Relaxed structures: PdNi2Ag3In9

One point defect at a time was put into PdNi2Ag3In9: Ni vacancy (next to 3 Ag and 8 In); In vacancy (next to 3 Ag, 6 In, 1 Ni and 1 Pd). The perfect cell has 45 atoms. Its lattice was held, and the atoms relaxed.

PdNi2Ag3In9 (P3m1), relaxed in r2SCAN+rVV10:
{"group": "P3m1", "cell": {"a": 4.581, "c": 16.506}, "sites": [["Ag", "1b", "1/3", "2/3", 0.3855], ["Ag", "1c", "2/3", "1/3", 0.2829], ["Ag", "1c", "2/3", "1/3", 0.9462], ["In", "1a", 0, 0, 0.0157], ["In", "1a", 0, 0, 0.3343], ["In", "1a", 0, 0, 0.6602], ["In", "1b", "1/3", "2/3", 0.2035], ["In", "1b", "1/3", "2/3", 0.5554], ["In", "1b", "1/3", "2/3", 0.8809], ["In", "1c", "2/3", "1/3", 0.1139], ["In", "1c", "2/3", "1/3", 0.4632], ["In", "1c", "2/3", "1/3", 0.7779], ["Ni", "1b", "1/3", "2/3", 0.0435], ["Ni", "1c", "2/3", "1/3", 0.6198], ["Pd", "1b", "1/3", "2/3", 0.7172]]}

A neutral Ni vacancy (next to 3 Ag and 8 In) in PdNi2Ag3In9 (P3m1), 45-atom cell, relaxed in r2SCAN:
{"group": "P31m", "cell": {"a": 7.984, "c": 16.584}, "sites": [["Ag", "1a", 0, 0, 0.6164], ["Ag", "2b", "1/3", "2/3", 0.6132], ["Ag", "3c", 0, 0.6658, 0.0535], ["Ag", "3c", 0, 0.6694, 0.7161], ["In", "1a", 0, 0, 0.1158], ["In", "1a", 0, 0, 0.445], ["In", "1a", 0, 0, 0.8094], ["In", "2b", "1/3", "2/3", 0.1187], ["In", "2b", "1/3", "2/3", 0.4432], ["In", "2b", "1/3", "2/3", 0.7949], ["In", "3c", 0, 0.3258, 0.9868], ["In", "3c", 0, 0.3331, 0.3391], ["In", "3c", 0, 0.3343, 0.6664], ["In", "3c", 0, 0.6587, 0.8856], ["In", "3c", 0, 0.666, 0.5362], ["In", "3c", 0, 0.6676, 0.2221], ["Ni", "2b", "1/3", "2/3", 0.9562], ["Ni", "3c", 0, 0.6662, 0.3798], ["Pd", "1a", 0, 0, 0.2831], ["Pd", "2b", "1/3", "2/3", 0.2819]]}

A neutral Ni vacancy (next to 3 Ag and 8 In) in PdNi2Ag3In9 (P3m1), 45-atom cell, relaxed in PBEsol:
{"group": "P31m", "cell": {"a": 7.931, "c": 16.481}, "sites": [["Ag", "1a", 0, 0, 0.3829], ["Ag", "2b", "1/3", "2/3", 0.3859], ["Ag", "3c", 0, 0.6635, 0.9472], ["Ag", "3c", 0, 0.6691, 0.2844], ["In", "1a", 0, 0, 0.1914], ["In", "1a", 0, 0, 0.5545], ["In", "1a", 0, 0, 0.8849], ["In", "2b", "1/3", "2/3", 0.2053], ["In", "2b", "1/3", "2/3", 0.5558], ["In", "2b", "1/3", "2/3", 0.881], ["In", "3c", 0, 0.3234, 0.0134], ["In", "3c", 0, 0.3331, 0.6611], ["In", "3c", 0, 0.3341, 0.3332], ["In", "3c", 0, 0.6573, 0.1149], ["In", "3c", 0, 0.6665, 0.4634], ["In", "3c", 0, 0.6678, 0.7784], ["Ni", "2b", "1/3", "2/3", 0.0431], ["Ni", "3c", 0, 0.6663, 0.6206], ["Pd", "1a", 0, 0, 0.7167], ["Pd", "2b", "1/3", "2/3", 0.7173]]}

A neutral Ni vacancy (next to 3 Ag and 8 In) in PdNi2Ag3In9 (P3m1), 45-atom cell, relaxed in r2SCAN+rVV10:
{"group": "P31m", "cell": {"a": 7.934, "c": 16.506}, "sites": [["Ag", "1a", 0, 0, 0.3834], ["Ag", "2b", "1/3", "2/3", 0.3867], ["Ag", "3c", 0, 0.6647, 0.9467], ["Ag", "3c", 0, 0.67, 0.2836], ["In", "1a", 0, 0, 0.1904], ["In", "1a", 0, 0, 0.5548], ["In", "1a", 0, 0, 0.8847], ["In", "2b", "1/3", "2/3", 0.2055], ["In", "2b", "1/3", "2/3", 0.5564], ["In", "2b", "1/3", "2/3", 0.8813], ["In", "3c", 0, 0.3246, 0.0134], ["In", "3c", 0, 0.3331, 0.6608], ["In", "3c", 0, 0.3346, 0.3336], ["In", "3c", 0, 0.6584, 0.1145], ["In", "3c", 0, 0.6662, 0.4634], ["In", "3c", 0, 0.6676, 0.7781], ["Ni", "2b", "1/3", "2/3", 0.0442], ["Ni", "3c", 0, 0.6663, 0.6201], ["Pd", "1a", 0, 0, 0.7171], ["Pd", "2b", "1/3", "2/3", 0.718]]}

A neutral In vacancy (next to 3 Ag, 6 In, 1 Ni and 1 Pd) in PdNi2Ag3In9 (P3m1), 45-atom cell, relaxed in r2SCAN:
{"group": "P31m", "cell": {"a": 7.984, "c": 16.584}, "sites": [["Ag", "1a", 0, 0, 0.6129], ["Ag", "2b", "1/3", "2/3", 0.6111], ["Ag", "3c", 0, 0.6648, 0.7192], ["Ag", "3c", 0, 0.7907, 0.0731], ["In", "1a", 0, 0, 0.4424], ["In", "1a", 0, 0, 0.7914], ["In", "2b", "1/3", "2/3", 0.1112], ["In", "2b", "1/3", "2/3", 0.4401], ["In", "2b", "1/3", "2/3", 0.7956], ["In", "3c", 0, 0.3333, 0.6664], ["In", "3c", 0, 0.3336, 0.3353], ["In", "3c", 0, 0.3493, 0.9852], ["In", "3c", 0, 0.6656, 0.5354], ["In", "3c", 0, 0.6675, 0.2217], ["In", "3c", 0, 0.6711, 0.8955], ["Ni", "1a", 0, 0, 0.9436], ["Ni", "2b", "1/3", "2/3", 0.9519], ["Ni", "3c", 0, 0.6667, 0.3789], ["Pd", "1a", 0, 0, 0.2829], ["Pd", "2b", "1/3", "2/3", 0.2779]]}

A neutral In vacancy (next to 3 Ag, 6 In, 1 Ni and 1 Pd) in PdNi2Ag3In9 (P3m1), 45-atom cell, relaxed in PBEsol:
{"group": "P31m", "cell": {"a": 7.931, "c": 16.481}, "sites": [["Ag", "1a", 0, 0, 0.3866], ["Ag", "2b", "1/3", "2/3", 0.3881], ["Ag", "3c", 0, 0.6648, 0.2814], ["Ag", "3c", 0, 0.789, 0.9283], ["In", "1a", 0, 0, 0.2089], ["In", "1a", 0, 0, 0.5572], ["In", "2b", "1/3", "2/3", 0.2046], ["In", "2b", "1/3", "2/3", 0.5591], ["In", "2b", "1/3", "2/3", 0.8886], ["In", "3c", 0, 0.3332, 0.3335], ["In", "3c", 0, 0.3337, 0.6648], ["In", "3c", 0, 0.3513, 0.0135], ["In", "3c", 0, 0.6657, 0.4643], ["In", "3c", 0, 0.6682, 0.779], ["In", "3c", 0, 0.6719, 0.1048], ["Ni", "1a", 0, 0, 0.0561], ["Ni", "2b", "1/3", "2/3", 0.048], ["Ni", "3c", 0, 0.6669, 0.6216], ["Pd", "1a", 0, 0, 0.7172], ["Pd", "2b", "1/3", "2/3", 0.7215]]}

A neutral In vacancy (next to 3 Ag, 6 In, 1 Ni and 1 Pd) in PdNi2Ag3In9 (P3m1), 45-atom cell, relaxed in r2SCAN+rVV10:
{"group": "P31m", "cell": {"a": 7.934, "c": 16.506}, "sites": [["Ag", "1a", 0, 0, 0.3875], ["Ag", "2b", "1/3", "2/3", 0.3886], ["Ag", "3c", 0, 0.6648, 0.2808], ["Ag", "3c", 0, 0.7898, 0.927], ["In", "1a", 0, 0, 0.2088], ["In", "1a", 0, 0, 0.5581], ["In", "2b", "1/3", "2/3", 0.2048], ["In", "2b", "1/3", "2/3", 0.5594], ["In", "2b", "1/3", "2/3", 0.889], ["In", "3c", 0, 0.333, 0.3336], ["In", "3c", 0, 0.3333, 0.6645], ["In", "3c", 0, 0.3495, 0.0144], ["In", "3c", 0, 0.6659, 0.4643], ["In", "3c", 0, 0.6668, 0.7785], ["In", "3c", 0, 0.6711, 0.1048], ["Ni", "1a", 0, 0, 0.0564], ["Ni", "2b", "1/3", "2/3", 0.0486], ["Ni", "3c", 0, 0.6667, 0.6208], ["Pd", "1a", 0, 0, 0.7184], ["Pd", "2b", "1/3", "2/3", 0.7217]]}
